Relaxed structures: CrFe2Al

In CrFe2Al, every Fe atom was replaced by Mn, Co or Ru. Each began in the structure of CrFe2Al, and the atoms and the lattice relaxed within its symmetry.

CrMn2Al (Fm-3m), spin-polarized, relaxed in PBEsol (Quantum ESPRESSO) (doubtful):
{"group": "Fm-3m", "cell": {"a": 5.656}, "sites": [["Al", "4a", 0, 0, 0], ["Cr", "4b", 0, 0, 0.5], ["Mn", "8c", 0.25, 0.25, 0.25]]}

CrCo2Al (Fm-3m), spin-polarized, relaxed in PBEsol (Quantum ESPRESSO):
{"group": "Fm-3m", "cell": {"a": 5.636}, "sites": [["Al", "4a", 0, 0, 0], ["Co", "8c", 0.25, 0.25, 0.25], ["Cr", "4b", 0, 0, 0.5]]}

CrRu2Al (Fm-3m), spin-polarized, not the ground state, relaxed in PBEsol (Quantum ESPRESSO):
{"group": "Fm-3m", "cell": {"a": 5.903}, "sites": [["Al", "4a", 0, 0, 0], ["Cr", "4b", 0, 0, 0.5], ["Ru", "8c", 0.25, 0.25, 0.25]]}

CrRu2Al (Fm-3m), held on the lattice of CrFe2Al, spin-polarized, relaxed in PBEsol (Quantum ESPRESSO):
{"group": "Fm-3m", "cell": {"a": 5.597}, "sites": [["Al", "4a", 0, 0, 0], ["Cr", "4b", 0, 0, 0.5], ["Ru", "8c", 0.25, 0.25, 0.25]]}
